Relaxed structures: MgCd2HgSe4

In MgCd2HgSe4, one Se atom in 16 (next to 2 Cd and 2 Hg) was replaced by Cl, Br or Sb. All runs used one cell of 32 atoms, in which the atoms and the lattice relaxed.

Cl substituting for Se (next to 2 Cd and 2 Hg) in MgCd2HgSe4 (Pmm2), 1 in 16, relaxed in r2SCAN (VASP):
{"group": "Fmm2", "cell": {"a": 17.247, "b": 17.351, "c": 12.308}, "sites": [["Cd", "8d", 0.1283, 0, 0.0031], ["Cd", "8d", 0.1299, 0, 0.4937], ["Cd", "16e", 0.13, 0.2492, 0.4992], ["Cl", "4a", 0, 0, 0.6082], ["Hg", "8c", 0, 0.1263, 0.2463], ["Hg", "8c", 0, 0.1417, 0.7688], ["Mg", "16e", 0.2491, 0.1248, 0.248], ["Se", "4a", 0, 0, 0.1207], ["Se", "8b", 0.25, 0.25, 0.1352], ["Se", "8c", 0, 0.2486, 0.6161], ["Se", "8d", 0.2472, 0, 0.6337], ["Se", "16e", 0.1287, 0.1252, 0.3721], ["Se", "16e", 0.1321, 0.124, 0.8751]]}

Cl substituting for Se (next to 2 Cd and 2 Hg) in MgCd2HgSe4 (Pmm2), 1 in 16, relaxed in PBEsol (VASP):
{"group": "Fmm2", "cell": {"a": 17.129, "b": 17.27, "c": 12.22}, "sites": [["Cd", "8d", 0.1277, 0, 0.0028], ["Cd", "8d", 0.129, 0, 0.4944], ["Cd", "16e", 0.1296, 0.2497, 0.4988], ["Cl", "4a", 0, 0, 0.6119], ["Hg", "8c", 0, 0.1262, 0.2464], ["Hg", "8c", 0, 0.1409, 0.7663], ["Mg", "16e", 0.2488, 0.1247, 0.2481], ["Se", "4a", 0, 0, 0.1218], ["Se", "8b", 0.25, 0.25, 0.1337], ["Se", "8c", 0, 0.2492, 0.6166], ["Se", "8d", 0.2475, 0, 0.6321], ["Se", "16e", 0.1275, 0.1252, 0.3733], ["Se", "16e", 0.131, 0.1239, 0.8752]]}

Br substituting for Se (next to 2 Cd and 2 Hg) in MgCd2HgSe4 (Pmm2), 1 in 16, relaxed in r2SCAN (VASP):
{"group": "Fmm2", "cell": {"a": 17.294, "b": 17.388, "c": 12.314}, "sites": [["Br", "4a", 0, 0, 0.6146], ["Cd", "8d", 0.1275, 0, 0.0021], ["Cd", "8d", 0.1344, 0, 0.4905], ["Cd", "16e", 0.1299, 0.2492, 0.4996], ["Hg", "8c", 0, 0.1255, 0.2471], ["Hg", "8c", 0, 0.144, 0.7704], ["Mg", "16e", 0.2494, 0.1251, 0.2475], ["Se", "4a", 0, 0, 0.1205], ["Se", "8b", 0.25, 0.25, 0.1347], ["Se", "8c", 0, 0.2497, 0.6162], ["Se", "8d", 0.2489, 0, 0.6339], ["Se", "16e", 0.1293, 0.1258, 0.3715], ["Se", "16e", 0.1322, 0.1244, 0.8752]]}

Br substituting for Se (next to 2 Cd and 2 Hg) in MgCd2HgSe4 (Pmm2), 1 in 16, relaxed in PBEsol (VASP):
{"group": "Fmm2", "cell": {"a": 17.175, "b": 17.307, "c": 12.228}, "sites": [["Br", "4a", 0, 0, 0.6175], ["Cd", "8d", 0.127, 0, 0.002], ["Cd", "8d", 0.1337, 0, 0.491], ["Cd", "16e", 0.1294, 0.2496, 0.4994], ["Hg", "8c", 0, 0.1255, 0.2469], ["Hg", "8c", 0, 0.1421, 0.7674], ["Mg", "16e", 0.2492, 0.1251, 0.2478], ["Se", "4a", 0, 0, 0.1216], ["Se", "8b", 0.25, 0.25, 0.1331], ["Se", "8c", 0, 0.2499, 0.117], ["Se", "8d", 0.2491, 0, 0.6326], ["Se", "16e", 0.128, 0.1258, 0.3725], ["Se", "16e", 0.131, 0.1243, 0.8755]]}

Sb substituting for Se (next to 2 Cd and 2 Hg) in MgCd2HgSe4 (Pmm2), 1 in 16, relaxed in r2SCAN (VASP):
{"group": "Fmm2", "cell": {"a": 17.277, "b": 17.283, "c": 12.298}, "sites": [["Cd", "8c", 0, 0.1263, 0], ["Cd", "8c", 0, 0.1362, 0.5076], ["Cd", "16e", 0.2495, 0.1261, 0.4974], ["Hg", "8d", 0.1184, 0, 0.2471], ["Hg", "8d", 0.1248, 0, 0.7474], ["Mg", "16e", 0.126, 0.2481, 0.2521], ["Sb", "4a", 0, 0, 0.3904], ["Se", "4a", 0, 0, 0.877], ["Se", "8b", 0.25, 0.25, 0.368], ["Se", "8c", 0, 0.2475, 0.8657], ["Se", "8d", 0.2493, 0, 0.3748], ["Se", "16e", 0.126, 0.1297, 0.1238], ["Se", "16e", 0.1272, 0.1309, 0.6295]]}

Sb substituting for Se (next to 2 Cd and 2 Hg) in MgCd2HgSe4 (Pmm2), 1 in 16, relaxed in PBEsol (VASP):
{"group": "Fmm2", "cell": {"a": 17.162, "b": 17.204, "c": 12.214}, "sites": [["Cd", "8d", 0.1258, 0, 0.9996], ["Cd", "8d", 0.1358, 0, 0.4925], ["Cd", "16e", 0.1259, 0.2496, 0.5025], ["Hg", "8c", 0, 0.1199, 0.7518], ["Hg", "8c", 0, 0.1246, 0.2522], ["Mg", "16e", 0.2479, 0.1259, 0.748], ["Sb", "4a", 0, 0, 0.6105], ["Se", "4a", 0, 0, 0.1237], ["Se", "8b", 0.25, 0.25, 0.1308], ["Se", "8c", 0, 0.2496, 0.6257], ["Se", "8d", 0.2473, 0, 0.1328], ["Se", "16e", 0.1284, 0.126, 0.8767], ["Se", "16e", 0.13, 0.1271, 0.3714]]}
